SnGeS4 (I41/a)

This crystal was modelled from GeS2 (P42/nmc) by replacing 50% of the Ge by Sn in an ordered pattern.

How was it computed?
Structure relaxed by PBE+D3(BJ) in our DFT code. Also run on that structure: G0W0@PBEsol (VASP). Relaxed separately: the machine-learned potential PET-OMat-S+D3(BJ).

Computing times, on virtual CPUs of a shared Intel Xeon (Granite Rapids) server
Method | k-points | One run
PBE+D3(BJ) (our DFT code) | 5×5×5 | 1.8 min on 1 CPU
r2SCAN+D3(BJ)-ATM (our DFT code) | 5×5×5 | 48 s on 1 CPU
HSE06@PBE (GPAW) | 3×3×3 | not given
G0W0@PBEsol (VASP) | 2×2×2 | not given
PET-OMat-S+D3(BJ) | n/a | under 1 s on 1 CPU
One run is the wall time to compute the 12-atom cell from scratch, at fixed geometry with those k-points, plus any analysis of its bands, orbitals and charges, which differs between methods.

The G0W0@PBEsol gap is rough, as its k-mesh is coarse. The formation energy's elemental references include the S8 molecule.

Where are the atoms?
{"space_group": "I41/a (No. 88, origin choice 1)", "abc_angstrom": [5.131, 5.131, 21.697], "angles": [90, 90, 90], "sites": [["S", "16f", 0.2654, 0.2325, 0.182], ["Sn", "4a", 0, 0, 0], ["Ge", "4b", 0, 0, 0.5]]}

Sn has 4 S at 2.43 Å; Ge has 4 S at 2.25 Å.

What does the calculation predict?
Property | Method and value
Band gap (eV) | PBE+D3(BJ) gives 0.96, G0W0@PBEsol gives 2.01
Formation energy (eV/atom) | PBE+D3(BJ) gives −0.422, PET-OMat-S+D3(BJ) gives −0.426
Volume per atom (Å³) | PBE+D3(BJ) gives 23.80, PET-OMat-S+D3(BJ) gives 23.60
Bulk modulus (GPa) | PBE+D3(BJ) gives 29, PET-OMat-S+D3(BJ) gives 33
Harmonic-mean electron mass (m_e) | PBE+D3(BJ) gives 0.203

In PBE+D3(BJ) the gap is indirect; the valence edge is mainly S p; the conduction edge is mainly S p and Sn s.

What is known of its stability?
At 0 K, PBE+D3(BJ) finds no imaginary vibration at the zone centre.